Rh2PdZn3 (P4/mmm)

The starting structure is a calculated one from the Alexandria database (agm003438141).

How was it computed?
We optimised the atoms and lattice with plane-wave r2SCAN, keeping the symmetry. For comparison we relaxed it with the hybrid HSE06.

Computing times, on virtual CPUs of a shared AMD EPYC server
Method | k-points | One run
r2SCAN | 12×12×4 | 42 s on 1 CPU
r2SCAN (second run) | 12×12×4 | 58 s on 1 CPU
HSE06 | 10×10×3 | 31 s on 4 CPUs
PBEsol+DMFT (w2dynamics) | 18×18×6 | not given
One run is the wall time to compute the 6-atom cell from scratch, at fixed geometry with those k-points, plus any analysis of its bands, orbitals and charges, which differs between methods. DMFT's k-points and times are for primitive cells, which can have fewer atoms, and one run covers its bands and all the iterations of its loop.

The plasma energy is the unscreened one, from the bands' slopes on the Fermi surface, which was sampled on a fine grid of its own, and not on the k-mesh. It is not the plasmon's energy, which is shifted by transitions between bands. Among metals that have been measured, Drude fits to optical data mostly come within 10% of such values for simple and noble metals. They are up to about 40% lower for transition metals and their compounds, and lower still for strongly correlated ones. The mean over directions is a root mean square. The product ρλ of resistivity and mean free path follows from the Fermi surface alone, which was sampled on a fine grid of its own, and not on the k-mesh. It assumes one mean free path λ for all electrons, and gives neither ρ nor λ by itself. The smaller it is, the less resistivity a thin film's or wire's surfaces add. As a guide to real films it is rough: among metals that have been measured, fits to resistivity against thickness match it for some, and are larger for most, at times tenfold. The mean over directions is a harmonic one. HSE06 tends to make a metal's bands too wide and its moments too large, so a GGA is often nearer to measurement.

Where are the atoms?
The crystal is tetragonal (P4/mmm). Its primitive cell in fractional coordinates:
a, b, c = 3.002, 3.002, 8.976 Å; α, β, γ = 90°, 90°, 90°
Zn 0.5 0.5 0.5
Zn 0.5 0.5 0.1731
Zn 0.5 0.5 0.8269
Rh 0 0 0.3341
Rh 0 0 0.6659
Pd 0 0 0

What does the calculation predict?
Formation energy (eV/atom): r2SCAN gives −0.516, HSE06 gives −0.631
Volume per atom (Å³): r2SCAN gives 13.48, HSE06 gives 13.63
Drude plasma energy (mean over directions), in eV: r2SCAN gives 5.69
Resistivity times mean free path, ρλ (mean over directions), in 10⁻¹⁶ Ω m²: r2SCAN gives 11.20

It has no band gap in r2SCAN, and the states at the Fermi level are mainly Rh d. It has none in HSE06 either. Dynamical mean-field theory (PBEsol+DMFT in w2dynamics; U = 4.5 eV and J = 0.67 eV on Rh d) describes the paramagnet at 600 K. Such results depend on U and J. The paramagnet is a Fermi liquid. It has a mass enhancement of 1.1 and no large unscreened d moment.

What is known of its stability?
At 0 K, PBEsol in a DFT program finds no imaginary vibration in a supercell of 192 atoms.